Relaxed structures: In2AlP2Sb

In In2AlP2Sb, one Sb atom in 5 was replaced by Si, Ge or Sn. All runs used one cell of 30 atoms, in which the atoms and the lattice relaxed.

Si substituting for Sb in In2AlP2Sb (Imm2), 1 in 5, relaxed in PBEsol (VASP):
30
Lattice="-8.1629 4.2208 0 -4.0807 -8.44 0 -6.1218 -2.1096 9.0425" pbc="T T T"
Sb -10.157 -4.223 1.659
Si -6.122 -4.22 1.729
Sb -10.249 0.005 1.659
Sb -6.14 -0.025 1.681
Sb -2.022 0.025 1.681
Al -6.117 -6.203 3.134
Al -6.127 -2.236 3.134
Al -10.201 -6.334 3.235
Al -10.203 -2.109 3.236
Al -10.206 2.115 3.235
P -12.243 -6.329 4.503
P -8.141 -6.335 4.474
P -12.257 -2.094 4.477
P -8.149 -2.125 4.477
P -4.103 -2.104 4.474
In -8.162 -8.44 5.945
In -12.252 -4.196 5.942
In -8.185 -4.234 5.94
In -12.221 0.016 5.94
In -8.154 -0.023 5.942
P -14.284 0.001 7.428
P -10.203 -8.405 7.463
P -14.284 -4.254 7.463
P -10.219 -4.245 7.465
P -10.187 0.027 7.465
In -14.305 -2.116 8.84
In -6.101 -2.103 8.84
In -10.203 -2.109 8.851
In -14.079 -6.332 8.965
In -10.408 -6.326 8.965

Si substituting for Sb in In2AlP2Sb (Imm2), 1 in 5, relaxed in LDA (CP2K):
30
Lattice="-8.1087 4.1877 0 -4.0536 -8.3738 0 -6.0812 -2.0931 8.9673" pbc="T T T"
Sb -10.085 -4.19 1.649
Sb -10.186 0.005 1.649
Si -6.081 -4.187 1.724
Sb -6.1 -0.024 1.669
Sb -2.009 0.025 1.669
Al -6.076 -6.16 3.105
Al -6.086 -2.213 3.105
Al -10.132 -6.285 3.198
Al -10.135 -2.093 3.198
Al -10.139 2.099 3.198
P -8.088 -6.286 4.431
P -12.174 -2.077 4.433
P -8.097 -2.108 4.433
P -4.074 -2.087 4.431
P -12.162 -6.28 4.457
In -8.108 -8.374 5.898
In -12.17 -4.163 5.892
In -8.13 -4.201 5.891
In -12.14 0.015 5.891
In -8.1 -0.022 5.892
P -10.137 -8.34 7.403
P -14.188 -4.22 7.403
P -10.152 -4.212 7.406
P -14.19 0.001 7.369
P -10.119 0.027 7.406
In -14.212 -2.099 8.776
In -10.135 -2.093 8.785
In -6.058 -2.087 8.776
In -13.982 -6.282 8.895
In -10.342 -6.277 8.895

Ge substituting for Sb in In2AlP2Sb (Imm2), 1 in 5, relaxed in PBEsol (VASP):
30
Lattice="-8.1676 4.2253 0 -4.0829 -8.4487 0 -6.1252 -2.1117 9.0507" pbc="T T T"
Sb -10.153 -4.226 1.661
Sb -10.265 0.003 1.661
Sb -6.145 -0.014 1.678
Sb -2.023 0.015 1.678
Ge -6.125 -4.224 1.752
Al -6.121 -6.236 3.149
Al -6.129 -2.212 3.149
Al -10.205 -6.337 3.238
Al -10.209 -2.111 3.237
Al -10.212 2.115 3.238
P -12.25 -6.336 4.507
P -8.148 -6.343 4.483
P -12.262 -2.101 4.482
P -8.156 -2.122 4.482
P -4.102 -2.105 4.483
In -12.258 -4.202 5.947
In -8.185 -4.235 5.943
In -12.232 0.012 5.943
In -8.16 -0.021 5.947
In -8.167 -8.448 5.953
P -14.293 0.001 7.436
P -10.21 -8.421 7.467
P -14.291 -4.25 7.467
P -10.222 -4.245 7.467
P -10.196 0.022 7.467
In -14.319 -2.116 8.854
In -10.209 -2.111 8.86
In -6.099 -2.107 8.854
In -14.095 -6.338 8.953
In -10.405 -6.334 8.953

Ge substituting for Sb in In2AlP2Sb (Imm2), 1 in 5, relaxed in LDA (CP2K):
30
Lattice="-8.1128 4.1913 0 -4.0555 -8.3806 0 -6.0842 -2.0947 8.9736" pbc="T T T"
Sb -10.08 -4.192 1.649
Sb -10.2 0.004 1.649
Ge -6.084 -4.19 1.748
Sb -6.104 -0.015 1.666
Sb -2.009 0.016 1.666
Al -6.08 -6.189 3.117
Al -6.088 -2.191 3.117
Al -10.136 -6.287 3.2
Al -10.14 -2.094 3.198
Al -10.145 2.099 3.2
P -8.094 -6.292 4.438
P -12.178 -2.083 4.436
P -8.103 -2.106 4.436
P -4.074 -2.087 4.438
P -12.168 -6.285 4.459
In -8.112 -8.38 5.904
In -12.175 -4.168 5.896
In -8.13 -4.201 5.894
In -12.15 0.013 5.894
In -8.106 -0.021 5.896
P -10.143 -8.353 7.406
P -14.194 -4.216 7.406
P -10.154 -4.211 7.406
P -14.197 0.001 7.376
P -10.126 0.023 7.406
In -14.225 -2.099 8.787
In -10.14 -2.094 8.793
In -6.056 -2.09 8.787
In -13.994 -6.286 8.884
In -10.342 -6.283 8.884

Sn substituting for Sb in In2AlP2Sb (Imm2), 1 in 5, relaxed in PBEsol (VASP):
30
Lattice="-8.1935 4.2473 0 -4.0958 -8.4925 0 -6.1446 -2.1226 9.1058" pbc="T T T"
Sb -10.155 -4.236 1.67
Sb -10.328 -0.009 1.67
Sb -6.163 0.032 1.685
Sb -2.03 -0.031 1.685
Sn -6.144 -4.246 1.77
Al -6.146 -6.388 3.243
Al -6.143 -2.104 3.243
Al -10.236 -6.347 3.257
Al -10.241 -2.122 3.25
Al -10.246 2.103 3.257
P -12.289 -6.368 4.535
P -8.194 -6.381 4.537
P -12.288 -2.14 4.524
P -8.194 -2.104 4.524
P -4.095 -2.111 4.537
In -8.192 -8.492 5.993
In -12.284 -4.236 5.992
In -8.187 -4.237 5.97
In -12.295 -0.007 5.97
In -8.198 -0.009 5.992
P -10.239 -8.507 7.495
P -14.339 -4.23 7.495
P -10.229 -4.241 7.488
P -14.338 0.001 7.495
P -10.253 -0.004 7.488
In -14.205 -6.365 8.893
In -10.373 -6.372 8.893
In -14.377 -2.118 8.936
In -10.241 -2.122 8.93
In -6.106 -2.127 8.936

Sn substituting for Sb in In2AlP2Sb (Imm2), 1 in 5, relaxed in LDA (CP2K):
30
Lattice="-8.1418 4.2135 0 -4.0689 -8.4229 0 -6.1054 -2.1047 9.0239" pbc="T T T"
Sb -10.097 -4.201 1.66
Sb -10.255 -0.007 1.66
Sb -6.123 0.028 1.675
Sb -2.018 -0.026 1.675
Sn -6.105 -4.211 1.753
Al -10.171 -6.297 3.218
Al -6.106 -6.328 3.202
Al -10.176 -2.104 3.213
Al -6.104 -2.094 3.202
Al -10.181 2.089 3.218
P -12.21 -6.315 4.487
P -8.14 -6.328 4.488
P -12.21 -2.12 4.476
P -8.142 -2.088 4.476
P -4.069 -2.093 4.488
In -8.139 -8.422 5.939
In -12.205 -4.2 5.938
In -8.136 -4.203 5.917
In -12.216 -0.005 5.917
In -8.147 -0.008 5.938
P -10.174 -8.434 7.43
P -14.247 -4.197 7.43
P -10.164 -4.207 7.426
P -14.247 0.003 7.43
P -10.187 -0.001 7.426
In -14.115 -6.312 8.828
In -10.305 -6.319 8.828
In -14.282 -2.1 8.861
In -10.176 -2.104 8.858
In -6.07 -2.108 8.861
